Relaxed structures: Ca4Pd2Au

Films of Ca4Pd2Au were cut with (0001) or (10-11) faces. Each has the bulk's composition, and bare surfaces. Indices refer to the conventional cell of the ordered crystal (R-3m). The in-plane lattice was held at the bulk's, and all atoms relaxed.

Ca4Pd2Au (R-3m), relaxed in r2SCAN+SOC:
{"group": "R-3m", "cell": {"a": 4.998, "c": 24.473}, "sites": [["Au", "3a", 0, 0, 0], ["Ca", "6c", 0, 0, 0.1257], ["Ca", "6c", 0, 0, 0.3762], ["Pd", "6c", 0, 0, 0.2516]]}

The (0001) surface of Ca4Pd2Au (R-3m), 8.1 Å film, relaxed in r2SCAN:
7
Lattice="5.0063 0 0 -2.5031 4.3356 0 0 0 19.1014" pbc="T T F"
Ca 0 2.89 6.454
Pd 0 0 7.596
Ca 2.503 1.445 8.54
Au 0 2.89 9.551
Ca 0 0 10.561
Pd 2.503 1.445 11.505
Ca 0 2.89 12.647

The (0001) surface of Ca4Pd2Au (R-3m), 8.1 Å film, relaxed in PBEsol:
7
Lattice="4.9581 0 0 -2.479 4.2938 0 0 0 19.1014" pbc="T T F"
Ca 0 2.863 6.494
Pd 0 0 7.632
Ca 2.479 1.431 8.546
Au 0 2.863 9.551
Ca 0 0 10.555
Pd 2.479 1.431 11.469
Ca 0 2.863 12.607

The (0001) surface of Ca4Pd2Au (R-3m), 8.1 Å film, relaxed in r2SCAN+SOC:
7
Lattice="4.9985 0 0 -2.4993 4.3289 0 0 0 19.1014" pbc="T T F"
Ca 0 2.886 6.465
Pd 0 0 7.598
Ca 2.499 1.443 8.545
Au 0 2.886 9.551
Ca 0 0 10.557
Pd 2.499 1.443 11.504
Ca 0 2.886 12.636

The (10-11) surface of Ca4Pd2Au (R-3m), 12.7 Å film, relaxed in r2SCAN:
21
Lattice="5.0063 0 0 -2.5031 8.2863 0 0 0 24.6409" pbc="T T F"
Ca 2.503 7.277 6.441
Pd 0 1.65 7.273
Ca 0 4.542 7.446
Au 0 7.452 8.105
Ca 2.503 2.203 8.439
Pd 2.503 5.451 8.86
Ca 0 0.13 9.764
Ca 0 6.011 10.694
Pd 2.503 0.716 11.312
Ca 2.503 3.717 11.639
Au 2.503 6.768 12.32
Ca 0 1.533 13.002
Pd 0 4.535 13.329
Ca 0 7.526 13.947
Ca 2.503 5.121 14.877
Pd 2.503 8.086 15.781
Ca 0 3.047 16.202
Au 0 6.085 16.536
Ca 2.503 0.709 17.195
Pd 2.503 3.6 17.367
Ca 2.503 6.259 18.2

The (10-11) surface of Ca4Pd2Au (R-3m), 12.7 Å film, relaxed in PBEsol:
21
Lattice="4.9581 0 0 -2.479 8.1917 0 0 0 24.6409" pbc="T T F"
Ca 2.479 7.213 6.494
Pd 0 1.641 7.345
Ca 0 4.521 7.473
Au 0 7.416 8.151
Ca 2.479 2.227 8.493
Pd 2.479 5.434 8.886
Ca 0 0.142 9.789
Ca 0 5.941 10.698
Pd 2.479 0.694 11.322
Ca 2.479 3.679 11.656
Au 2.479 6.691 12.32
Ca 0 1.511 12.985
Pd 0 4.497 13.319
Ca 0 7.442 13.942
Ca 2.479 5.049 14.852
Pd 2.479 7.948 15.755
Ca 0 2.963 16.148
Au 0 5.966 16.49
Ca 2.479 0.669 17.168
Pd 2.479 3.55 17.295
Ca 2.479 6.169 18.147

The (10-11) surface of Ca4Pd2Au (R-3m), 12.7 Å film, relaxed in r2SCAN+SOC:
21
Lattice="4.9985 0 0 -2.4993 8.2798 0 0 0 24.6409" pbc="T T F"
Ca 2.499 7.273 6.457
Pd 0 1.656 7.27
Ca 0 4.541 7.46
Au 0 7.439 8.117
Ca 2.499 2.19 8.439
Pd 2.499 5.446 8.871
Ca 0 0.122 9.765
Ca 0 6.011 10.702
Pd 2.499 0.718 11.308
Ca 2.499 3.72 11.64
Au 2.499 6.763 12.32
Ca 0 1.526 13
Pd 0 4.529 13.333
Ca 0 7.516 13.938
Ca 2.499 5.124 14.876
Pd 2.499 8.08 15.77
Ca 0 3.057 16.202
Au 0 6.087 16.524
Ca 2.499 0.705 17.181
Pd 2.499 3.59 17.371
Ca 2.499 6.253 18.184
